Relaxed structures: ZrCuSiAs

The amount of Hf in ZrCuSiAs was varied, by putting it in place of one Zr atom in cells of 32 and 16 atoms. In each cell the atoms and the lattice relaxed.

Hf substituting for Zr in ZrCuSiAs (P4/nmm), 12.5% Hf, relaxed in PBEsol (VASP):
{"group": "I4mm", "cell": {"a": 7.273, "c": 19.02}, "sites": [["As", "2a", 0, 0, 0.4104], ["As", "2a", 0, 0, 0.9111], ["As", "4b", 0, 0.5, 0.4108], ["As", "8c", 0.2491, 0.2491, 0.5896], ["Cu", "8d", 0, 0.2495, 0.4999], ["Cu", "8d", 0, 0.2504, 0.0003], ["Hf", "2a", 0, 0, 0.6384], ["Si", "8d", 0, 0.2495, 0.7497], ["Si", "8d", 0, 0.2499, 0.2498], ["Zr", "2a", 0, 0, 0.1378], ["Zr", "4b", 0, 0.5, 0.1379], ["Zr", "8c", 0.2499, 0.2499, 0.8619]]}

Hf substituting for Zr in ZrCuSiAs (P4/nmm), 25% Hf, relaxed in PBEsol (VASP):
{"group": "I4mm", "cell": {"a": 5.138, "c": 19.025}, "sites": [["As", "2a", 0, 0, 0.4105], ["As", "2a", 0, 0, 0.9107], ["As", "4b", 0, 0.5, 0.0901], ["Cu", "8c", 0.2498, 0.2498, 0.5002], ["Hf", "2a", 0, 0, 0.6384], ["Si", "8c", 0.2494, 0.2494, 0.7495], ["Zr", "2a", 0, 0, 0.1381], ["Zr", "4b", 0, 0.5, 0.3616]]}
